Monoclinic HfTa3Pd2Si4 from first principles

HfTa3Pd2Si4 was derived from Hf2PdSi2 (Immm) by replacing 75% of the Hf by Ta in an ordered pattern.

We optimised the atoms and lattice with plane-wave r2SCAN, keeping the symmetry. For comparison we relaxed it with the hybrid HSE06 and PBEsol.

Computing times, on virtual CPUs of a shared AMD EPYC server
Method | k-points | One run
r2SCAN | 8×8×8 | 3.5 min on 1 CPU
PBEsol | 8×8×8 | 2.9 min on 1 CPU
HSE06 | 8×8×8 | 2.1 min on 12 CPUs
One run is the wall time to compute the 10-atom cell from scratch, at fixed geometry with those k-points, plus any analysis of its bands, orbitals and charges, which differs between methods.

HSE06 tends to make a metal's bands too wide and its moments too large, so a GGA is often nearer to measurement. The density of states is a broadened average over interpolated bands, and can be 20% or more from the value at the Fermi level itself.

The crystal is monoclinic (Cm). Its primitive cell in extended XYZ format, in Å:
10
Lattice="1.8886 -2.6202 -3.8718 -1.8886 -2.6202 3.8718 -5.6661 2.6202 -3.872" pbc="T T T"
Si -0.008 -3.776 -0.015
Si -1.882 -1.173 -3.849
Si -0.008 -1.464 -0.015
Si -3.77 -1.447 0.023
Pd -3.779 -2.62 -3.869
Pd -1.886 0 -0.011
Hf -3.769 0 -5.434
Ta -1.896 -2.62 -1.524
Ta -3.758 0 -2.328
Ta -1.908 -2.62 1.534

Formation energy (eV/atom): r2SCAN gives −0.677, HSE06 gives −0.772, PBEsol gives −0.721
Volume per atom (Å³): r2SCAN gives 15.33, HSE06 gives 15.31, PBEsol gives 15.16
Bulk modulus (GPa): PBEsol gives 210
Density of states within 0.4 eV of E_F (states/eV per atom): r2SCAN gives 0.30, HSE06 gives 0.25, PBEsol gives 0.32
Shear modulus (GPa): PBEsol gives 115
Debye temperature from elasticity (K): PBEsol gives 424

It has no band gap in r2SCAN. It has none in HSE06 either.

At 0 K, r2SCAN finds no imaginary vibration at the zone centre. Its r2SCAN energy of mixing from Hf2PdSi2 and Ta2PdSi2 in the Immm structure is −10 meV/atom.